Computed properties of YCu3P (I4mm)

This crystal was built from YRh3P (I4mm) by replacing Rh by Cu.

We optimised the atoms and lattice with plane-wave PBEsol in our DFT code, keeping the symmetry. For comparison we relaxed it with the hybrid HSE06 (our DFT code).

Computing times, on virtual CPUs of a shared AMD EPYC server
Method | k-points | One run
PBEsol (our DFT code) | 9×9×9 | 35 s on 1 CPU
mBEEF (VASP) | 9×9×9 | not given
r2SCAN (our DFT code) | 9×9×9 | 33 s on 1 CPU
HSEsol+SOC (our DFT code) | 7×7×7 | 97 s on 12 CPUs
HSE06 (our DFT code) | 7×7×7 | 39 s on 4 CPUs
One run is the wall time to compute the 5-atom cell from scratch, at fixed geometry with those k-points, plus any analysis of its bands, orbitals and charges, which differs between methods.

The formation energy's elemental references include orthorhombic P. The plasma energy is the unscreened one, from the bands' slopes on the Fermi surface, which was sampled on a fine grid of its own, and not on the k-mesh. It is not the plasmon's energy, which is shifted by transitions between bands. Among metals that have been measured, Drude fits to optical data mostly come within 10% of such values for simple and noble metals. They are up to about 40% lower for transition metals and their compounds, and lower still for strongly correlated ones. The mean over directions is a root mean square. The resistivity is only the part that phonons cause in a perfect, ordered crystal, by the Boltzmann equation with harmonic phonons and no thermal expansion. In tests, half of 74 compounds measured 1.1 to 2 times r2SCAN's value, or 1.2 to 2.1 times PBEsol's, in part from their defects. A quarter measured more, carbides often several times as much, and a few about a third less than was computed. The mean over directions is the inverse of the mean conductivity, and is near a polycrystal's value. HSE06 tends to make a metal's bands too wide and its moments too large, so a GGA is often nearer to measurement.

Property | Method and value
Formation energy (eV/atom) | PBEsol gives −0.569, HSE06 gives −0.591
Volume per atom (Å³) | PBEsol gives 14.84, HSE06 gives 15.55
Resistivity from phonons at 300 K (mean over directions), in μΩ cm | PBEsol gives 14.2
Drude plasma energy (mean over directions), in eV | PBEsol gives 5.02

It has no band gap in PBEsol. It has none in HSEsol+SOC or HSE06 either.

At 0 K, PBEsol finds no imaginary vibration in a supercell of 320 atoms.

data_YCu3P
_symmetry_space_group_name_H-M 'I4mm'
_symmetry_Int_Tables_number 107
_cell_length_a 3.839
_cell_length_b 3.839
_cell_length_c 10.071
_cell_angle_alpha 90
_cell_angle_beta 90
_cell_angle_gamma 90
loop_
_atom_site_label
_atom_site_fract_x
_atom_site_fract_y
_atom_site_fract_z
P1 0 0 0.3772
Y1 0 0 0.9886
Cu1 0 0 0.5986
Cu2 0 0.5 0.2468